Relaxed structures: TaNbP2

Biaxial strain was applied to TaNbP2 in the (010) plane. Positive strain is tensile. Indices refer to the conventional cell of the ordered crystal (Cm). On the tetragonal axes of the simpler crystal in which Nb and Ta aren't told apart, (010) is of the type {100}. The atoms and the rest of the lattice relaxed, so that the only stress is the imposed one.

TaNbP2 (Cm), -0.8% biaxial strain in the (010) plane, relaxed in PBEsol (GPAW):
{"group": "Cm", "cell": {"a": 11.683, "b": 3.334, "c": 9.882, "beta": 106.38}, "sites": [["Nb", "2a", 0.2501, 0, 0.25], ["Nb", "2a", 0.2501, 0, 0.5835], ["Nb", "2a", 0.4995, 0, 0.1668], ["P", "2a", 0.1676, 0.5, 0.7224], ["P", "2a", 0.1679, 0.5, 0.0563], ["P", "2a", 0.1682, 0.5, 0.3892], ["P", "2a", 0.4171, 0.5, 0.9729], ["P", "2a", 0.4174, 0.5, 0.639], ["P", "2a", 0.4176, 0.5, 0.3055], ["Ta", "2a", 0.2496, 0, 0.9163], ["Ta", "2a", 0.4995, 0, 0.8334], ["Ta", "2a", 0.4997, 0, 0.4995]]}

TaNbP2 (Cm), +0.8% biaxial strain in the (010) plane, relaxed in PBEsol (GPAW):
{"group": "Cm", "cell": {"a": 11.871, "b": 3.289, "c": 10.041, "beta": 106.38}, "sites": [["Nb", "2a", 0.0003, 0.5, 0.1669], ["Nb", "2a", 0.25, 0, 0.5835], ["Nb", "2a", 0.2501, 0, 0.25], ["P", "2a", 0.1667, 0.5, 0.7222], ["P", "2a", 0.167, 0.5, 0.0559], ["P", "2a", 0.1673, 0.5, 0.3889], ["P", "2a", 0.4171, 0.5, 0.9727], ["P", "2a", 0.4175, 0.5, 0.6391], ["P", "2a", 0.4177, 0.5, 0.3057], ["Ta", "2a", 0.0004, 0.5, 0.8336], ["Ta", "2a", 0.0006, 0.5, 0.4999], ["Ta", "2a", 0.2495, 0, 0.9163]]}

TaNbP2 (Cm), +1.6% biaxial strain in the (010) plane, relaxed in PBEsol (GPAW):
{"group": "Cm", "cell": {"a": 11.965, "b": 3.267, "c": 10.121, "beta": 106.38}, "sites": [["Nb", "2a", 0.0007, 0.5, 0.1671], ["Nb", "2a", 0.2499, 0, 0.5836], ["Nb", "2a", 0.25, 0, 0.25], ["P", "2a", 0.1663, 0.5, 0.7221], ["P", "2a", 0.1666, 0.5, 0.0558], ["P", "2a", 0.1668, 0.5, 0.3887], ["P", "2a", 0.4172, 0.5, 0.9726], ["P", "2a", 0.4176, 0.5, 0.6391], ["P", "2a", 0.4178, 0.5, 0.3057], ["Ta", "2a", 0.0008, 0.5, 0.8337], ["Ta", "2a", 0.0011, 0.5, 0.5001], ["Ta", "2a", 0.2494, 0, 0.9163]]}

TaNbP2 (Cm), +1.6% biaxial strain in the (010) plane, other dimensions held, relaxed in PBEsol (GPAW):
{"group": "Cm", "cell": {"a": 11.965, "b": 3.311, "c": 10.121, "beta": 106.38}, "sites": [["Nb", "2a", 0.0003, 0.5, 0.1669], ["Nb", "2a", 0.25, 0, 0.5836], ["Nb", "2a", 0.2501, 0, 0.25], ["P", "2a", 0.1666, 0.5, 0.7222], ["P", "2a", 0.1669, 0.5, 0.0558], ["P", "2a", 0.1672, 0.5, 0.3889], ["P", "2a", 0.417, 0.5, 0.9726], ["P", "2a", 0.4176, 0.5, 0.6391], ["P", "2a", 0.4177, 0.5, 0.3058], ["Ta", "2a", 0.0004, 0.5, 0.8336], ["Ta", "2a", 0.0008, 0.5, 0.4999], ["Ta", "2a", 0.2495, 0, 0.9163]]}
